Relaxed structures: NbN

In NbN, every Nb atom was replaced by Al or Ta. Each began in the structure of NbN, and the atoms and the lattice relaxed within its symmetry.

NbN (P63mc), unstable to distortion according to a learned potential, relaxed in MS2 (VASP):
{"group": "P6_3mc", "cell": {"a": 3.158, "c": 6.019}, "sites": [["N", "2b", "1/3", "2/3", 0.3559], ["Nb", "2b", "1/3", "2/3", 0.0291]]}

NbN (P63mc), unstable to distortion according to a learned potential, relaxed in optB88-vdW (SIESTA):
{"group": "P6_3mc", "cell": {"a": 3.185, "c": 6.056}, "sites": [["N", "2b", "1/3", "2/3", 0.3568], ["Nb", "2b", "1/3", "2/3", 0.0282]]}

AlN (P63mc), relaxed in MS2 (VASP):
{"group": "P6_3mc", "cell": {"a": 3.102, "c": 4.973}, "sites": [["Al", "2b", "1/3", "2/3", 0.0018], ["N", "2b", "1/3", "2/3", 0.3832]]}

TaN (P63mc), unstable to distortion according to a learned potential, relaxed in MS2 (VASP):
{"group": "P6_3mc", "cell": {"a": 3.115, "c": 6.11}, "sites": [["N", "2b", "1/3", "2/3", 0.3529], ["Ta", "2b", "1/3", "2/3", 0.0321]]}

TaN (P63mc), unstable to distortion according to a learned potential, relaxed in optB88-vdW (SIESTA):
{"group": "P6_3mc", "cell": {"a": 3.143, "c": 6.125}, "sites": [["N", "2b", "1/3", "2/3", 0.3539], ["Ta", "2b", "1/3", "2/3", 0.0311]]}

AlN (P63mc), held on the lattice of NbN, relaxed in PBEsol (GPAW):
{"group": "P6_3mc", "cell": {"a": 3.15, "c": 5.955}, "sites": [["Al", "2b", "1/3", "2/3", 0.9924], ["N", "2b", "1/3", "2/3", 0.3926]]}

AlN (P63mc), held on the lattice of NbN, relaxed in MS2 (VASP):
{"group": "P6_3mc", "cell": {"a": 3.158, "c": 6.018}, "sites": [["Al", "2b", "1/3", "2/3", 0.9798], ["N", "2b", "1/3", "2/3", 0.4052]]}

AlN (P63mc), held on the lattice of NbN, relaxed in optB88-vdW (SIESTA):
{"group": "P6_3mc", "cell": {"a": 3.185, "c": 6.056}, "sites": [["Al", "2b", "1/3", "2/3", 0.9858], ["N", "2b", "1/3", "2/3", 0.3992]]}
